Crystal record: K2CuClBr2 (P3m1)

K2CuClBr2 was modelled from Ag2CuClBr2 (P3m1; itself made from AgBr by substitution) by replacing Ag by K.

We optimised the atoms and lattice with plane-wave PBE in VASP, keeping the symmetry. For comparison we relaxed it with the machine-learned potential PET-OMat-S.

Computing times, on virtual CPUs of a shared server
Method | k-points | One run
PBE (VASP) | 11×11×4 | 3.3 min on 1 CPU
PET-OMat-S | n/a | under 1 s on 1 CPU
One run is the wall time to compute the 6-atom cell from scratch, at fixed geometry with those k-points, plus any analysis of its bands, orbitals and charges, which differs between methods.

A machine-learned potential finds that this structure, once disturbed, distorts and gains at least 132 meV per atom. The formation energy's elemental references include the Br2 molecule.

data_K2CuClBr2
_symmetry_space_group_name_H-M 'P3m1'
_symmetry_Int_Tables_number 156
_cell_length_a 4.303
_cell_length_b 4.303
_cell_length_c 10.825
_cell_angle_alpha 90
_cell_angle_beta 90
_cell_angle_gamma 120
loop_
_atom_site_label
_atom_site_fract_x
_atom_site_fract_y
_atom_site_fract_z
Cl1 0 0 0.4645
Cu1 0.3333 0.6667 0.3184
Br1 0.3333 0.6667 0.8353
Br2 0.6667 0.3333 0.2273
K1 0 0 0.022
K2 0.6667 0.3333 0.6324

Cu has 3 Br at 2.67 and 3 Cl at 2.95 Å.

Property | PBE | PET-OMat-S
Band gap (eV) | 1.30 | n/a
Formation energy (eV/atom) | −1.236 | −1.301
Volume per atom (Å³) | 28.93 | 28.71
Harmonic-mean electron mass (m_e) | 0.375 | n/a
Harmonic-mean hole mass (m_e) | 2.23 | n/a

In PBE the gap is direct; the valence edge is mainly Cu d.

At 0 K, PET-OMat-S finds it unstable, with imaginary vibration at the zone centre (down to 56i cm⁻¹).